Computed properties of LiCa2Ag3 (P-3m1)

This crystal was modelled from LiHg (Pm-3m) by replacing Hg by Mg, then replacing Mg by Ag, then replacing 66.7% of the Li by Ca in an ordered pattern.

Our DFT code relaxed the cell in PBE, with our DFT code's soft PAW datasets, plane waves to 420 eV, Gaussian smearing of 0.1 eV. A copy was also relaxed with the machine-learned potential PET-OMat-S and r2SCAN (our DFT code).

Computing times, on virtual CPUs of a shared Intel Xeon (Granite Rapids) server
Method | k-points | One run
PBE (our DFT code) | 9×9×7 | 18 s on 1 CPU
r2SCAN (our DFT code) | 9×9×7 | 72 s on 1 CPU
PET-OMat-S | n/a | under 1 s on 1 CPU
One run is the wall time to compute the 6-atom cell from scratch, at fixed geometry with those k-points, plus any analysis of its bands, orbitals and charges, which differs between methods.

A machine-learned potential finds that this structure, once disturbed, distorts and gains at least 52 meV per atom. The density of states is a broadened average over interpolated bands, and can be 20% or more from the value at the Fermi level itself.

The crystal is trigonal (P-3m1). Its primitive cell in extended XYZ format, in Å:
6
Lattice="3.6108 0 3.6108 -3.6108 3.6108 0 -3.6052 -3.6052 3.6052" pbc="T T T"
Ca -1.873 -1.873 5.484
Ca -1.73 -1.73 1.73
Li -1.804 1.806 1.804
Ag -3.577 -3.577 3.577
Ag -3.607 0.004 3.607
Ag -0.026 -0.026 3.637

At 0 K, PBE finds it unstable against strain.

Property | Method and value
Formation energy (eV/atom) | PBE gives −0.250, PET-OMat-S gives −0.250
Volume per atom (Å³) | PBE gives 23.50, PET-OMat-S gives 23.55, r2SCAN gives 22.87
Density of states within 0.4 eV of E_F (states/eV per atom) | PBE gives 0.48, r2SCAN gives 0.46

It has no band gap in PBE. Local-orbital LDA in the program SIESTA disagrees on the volume per atom, giving 20.72 Å³.